Relaxed structures: Rb2SnCl6

In Rb2SnCl6, every Cl atom was replaced by Br or I. Each began in the structure of Rb2SnCl6, and the atoms and the lattice relaxed within its symmetry.

Rb2SnCl6 (Fm-3m), relaxed in PBE (VASP):
{"group": "Fm-3m", "cell": {"a": 10.423}, "sites": [["Cl", "24e", 0, 0, 0.2372], ["Rb", "8c", 0.25, 0.25, 0.25], ["Sn", "4a", 0, 0, 0]]}

Rb2SnBr6 (Fm-3m), relaxed in PBE (VASP):
{"group": "Fm-3m", "cell": {"a": 10.999}, "sites": [["Br", "24e", 0, 0, 0.241], ["Rb", "8c", 0.25, 0.25, 0.25], ["Sn", "4a", 0, 0, 0]]}

Rb2SnI6 (Fm-3m), unstable to distortion according to a learned potential, relaxed in PBE (VASP):
{"group": "Fm-3m", "cell": {"a": 11.879}, "sites": [["I", "24e", 0, 0, 0.2444], ["Rb", "8c", 0.25, 0.25, 0.25], ["Sn", "4a", 0, 0, 0]]}

Rb2SnBr6 (Fm-3m), held on the lattice of Rb2SnCl6, relaxed in PBE (VASP):
{"group": "Fm-3m", "cell": {"a": 10.423}, "sites": [["Br", "24e", 0, 0, 0.2513], ["Rb", "8c", 0.25, 0.25, 0.25], ["Sn", "4a", 0, 0, 0]]}
